Relaxed structures: Ni

One point defect at a time was put into pure Ni: Ni vacancy; Ni interstitial; H interstitial. The perfect cell has 27 atoms. Its lattice was held, and the atoms relaxed.

A neutral H interstitial in Ni (Fm-3m), 27-atom cell, spin-polarized, relaxed in r2SCAN (VASP):
{"group": "Fm-3m", "cell": {"a": 10.437}, "sites": [["H", "4b", 0, 0, 0.5], ["Ni", "4a", 0, 0, 0], ["Ni", "24e", 0, 0, 0.3299], ["Ni", "32f", 0.1672, 0.1672, 0.3328], ["Ni", "48h", 0, 0.1668, 0.1668]]}

A neutral H interstitial in Ni (Fm-3m), 27-atom cell, spin-polarized, relaxed in PBEsol (VASP):
{"group": "Fm-3m", "cell": {"a": 10.387}, "sites": [["H", "4b", 0, 0, 0.5], ["Ni", "4a", 0, 0, 0], ["Ni", "24e", 0, 0, 0.33], ["Ni", "32f", 0.1672, 0.1672, 0.3328], ["Ni", "48h", 0, 0.1668, 0.1668]]}
